Ta3Cu (Pm-3m)

This crystal was modelled from Zr3Cu (Pm-3m) by replacing Zr by Ta.

Method
Structure relaxed by r2SCAN in the program VASP. Relaxed separately: PBEsol (VASP) and the machine-learned potential PET-OMat-S.

Computing times, on virtual CPUs of a shared server
Method | k-points | One run
r2SCAN (VASP) | 9×9×9 | not given
r2SCAN (GPAW) | 9×9×9 | 58 s on 2 CPUs
PBEsol (VASP) | 9×9×9 | not given
MS2 (GPAW) | 9×9×9 | 78 s on 2 CPUs
PET-OMat-S | n/a | under 1 s on 1 CPU
One run is the wall time to compute the 4-atom cell from scratch, at fixed geometry with those k-points, plus any analysis of its bands, orbitals and charges, which differs between methods.

The density of states is a broadened average over interpolated bands, and can be 20% or more from the value at the Fermi level itself. The Fermi velocity is from interpolated bands, which at times puts it 10 to 20% too low.

Properties
Formation energy (eV/atom): r2SCAN gives 0.172, PBEsol gives 0.162, PET-OMat-S gives 0.130
Volume per atom (Å³): r2SCAN gives 16.61, PBEsol gives 16.27, PET-OMat-S gives 16.85
Bulk modulus (GPa): PET-OMat-S gives 179
Density of states at E_F (states/eV per atom): r2SCAN gives 1.07, PBEsol gives 1.12
Mean Fermi velocity (10⁵ m/s): r2SCAN gives 3.7, PBEsol gives 3.8

It has no band gap in r2SCAN, and the states at the Fermi level are mainly Ta d.

Stability
At 0 K, PET-OMat-S finds no imaginary vibration in a supercell of 32 atoms. In r2SCAN it is unstable against its elements.

Structure
The crystal is cubic (Pm-3m). Its primitive cell in extended XYZ format, in Å:
4
Lattice="2.3384 3.307 0 2.3384 -1.6535 2.8639 2.3384 -1.6535 -2.8639" pbc="T T T"
Cu 0 0 0
Ta 2.338 0.827 1.432
Ta 2.338 0.827 -1.432
Ta 2.338 -1.653 0